Relaxed structures: ZrGa3

The amount of Al in ZrGa3 was varied, by putting it in place of one Ga atom (site 2 of 2) in cells of 36, 20 and 8 atoms. In each cell the atoms and the lattice relaxed.

ZrGa3 (I4/mmm), relaxed in RPBE (GPAW):
{"group": "I4/mmm", "cell": {"a": 3.949, "c": 9.238}, "sites": [["Ga", "2b", 0, 0, 0.5], ["Ga", "4d", 0, 0.5, 0.25], ["Zr", "2a", 0, 0, 0]]}

ZrGa3 (I4/mmm), relaxed in LAK (VASP):
{"group": "I4/mmm", "cell": {"a": 3.945, "c": 9.208}, "sites": [["Ga", "2b", 0, 0, 0.5], ["Ga", "4d", 0, 0.5, 0.25], ["Zr", "2a", 0, 0, 0]]}

Al substituting for Ga (site 2 of 2) in ZrGa3 (I4/mmm), 3.7% Al, relaxed in r2SCAN (VASP):
{"group": "I4/mmm", "cell": {"a": 11.657, "c": 9.098}, "sites": [["Al", "2b", 0, 0, 0.5], ["Ga", "4d", 0, 0.5, 0.25], ["Ga", "8h", 0.166, 0.166, 0], ["Ga", "8j", 0, 0.3338, 0.5], ["Ga", "16k", 0.1665, 0.3335, 0.25], ["Ga", "16n", 0, 0.1658, 0.2522], ["Zr", "2a", 0, 0, 0], ["Zr", "8h", 0.1682, 0.1682, 0.5], ["Zr", "8i", 0, 0.3329, 0]]}

Al substituting for Ga (site 2 of 2) in ZrGa3 (I4/mmm), 3.7% Al, relaxed in PBE (VASP):
{"group": "I4/mmm", "cell": {"a": 11.763, "c": 9.16}, "sites": [["Al", "2b", 0, 0, 0.5], ["Ga", "4d", 0, 0.5, 0.25], ["Ga", "8h", 0.1661, 0.1661, 0], ["Ga", "8j", 0, 0.3338, 0.5], ["Ga", "16k", 0.1666, 0.3334, 0.25], ["Ga", "16n", 0, 0.166, 0.252], ["Zr", "2a", 0, 0, 0], ["Zr", "8h", 0.168, 0.168, 0.5], ["Zr", "8i", 0, 0.3329, 0]]}

Al substituting for Ga (site 2 of 2) in ZrGa3 (I4/mmm), 6.67% Al, relaxed in r2SCAN (VASP):
{"group": "I4/m", "cell": {"a": 8.7, "c": 9.068}, "sites": [["Al", "2b", 0, 0, 0.5], ["Ga", "4d", 0, 0.5, 0.25], ["Ga", "8h", 0.1009, 0.7007, 0], ["Ga", "16i", 0.0997, 0.1991, 0.2524], ["Zr", "2a", 0, 0, 0], ["Zr", "8h", 0.101, 0.697, 0.5]]}

Al substituting for Ga (site 2 of 2) in ZrGa3 (I4/mmm), 6.67% Al, relaxed in PBE (VASP):
{"group": "I4/m", "cell": {"a": 8.778, "c": 9.132}, "sites": [["Al", "2b", 0, 0, 0.5], ["Ga", "4d", 0, 0.5, 0.25], ["Ga", "8h", 0.1007, 0.7006, 0], ["Ga", "16i", 0.0997, 0.1991, 0.2521], ["Zr", "2a", 0, 0, 0], ["Zr", "8h", 0.1008, 0.6975, 0.5]]}

Al substituting for Ga (site 2 of 2) in ZrGa3 (I4/mmm), 16.7% Al, relaxed in r2SCAN (VASP):
8
Lattice="-1.9474 -1.9474 -4.5047 1.9474 1.9474 -4.5047 3.9077 -3.9077 0" pbc="T T T"
Zr 1.954 -1.954 -4.505
Al 0 0 -4.505
Ga 1.964 -3.911 -2.252
Ga 3.911 -1.964 -2.252
Ga -0.004 -1.944 -2.252
Ga 1.944 0.004 -2.252
Ga 1.954 -1.954 0
Zr 0 0 0

Al substituting for Ga (site 2 of 2) in ZrGa3 (I4/mmm), 16.7% Al, relaxed in PBE (VASP):
8
Lattice="-1.9637 -1.9637 -4.5378 1.9637 1.9637 -4.5378 3.9395 -3.9395 0" pbc="T T T"
Zr 1.97 -1.97 -4.538
Al 0 0 -4.538
Ga 1.979 -3.943 -2.269
Ga -0.004 -1.96 -2.269
Ga 3.943 -1.979 -2.269
Ga 1.96 0.004 -2.269
Ga 1.97 -1.97 0
Zr 0 0 0

Al substituting for Ga (site 2 of 2) in ZrGa3 (I4/mmm), 16.7% Al, relaxed in RPBE (GPAW):
8
Lattice="-1.9787 -1.9787 -4.5715 1.9787 1.9787 -4.5715 3.9696 -3.9696 0" pbc="T T T"
Zr 1.985 -1.985 -4.572
Al 0 0 -4.572
Ga 1.994 -3.973 -2.286
Ga -0.003 -1.976 -2.286
Ga 3.973 -1.994 -2.286
Ga 1.976 0.003 -2.286
Ga 1.985 -1.985 0
Zr 0 0 0

Al substituting for Ga (site 2 of 2) in ZrGa3 (I4/mmm), 16.7% Al, relaxed in LAK (VASP):
8
Lattice="-1.9689 -1.9689 -4.5531 1.9689 1.9689 -4.5531 3.9472 -3.9472 0" pbc="T T T"
Zr 1.974 -1.974 -4.553
Al 0 0 -4.553
Ga 1.985 -3.954 -2.277
Ga -0.007 -1.962 -2.277
Ga 3.954 -1.985 -2.277
Ga 1.962 0.007 -2.277
Ga 1.974 -1.974 0
Zr 0 0 0
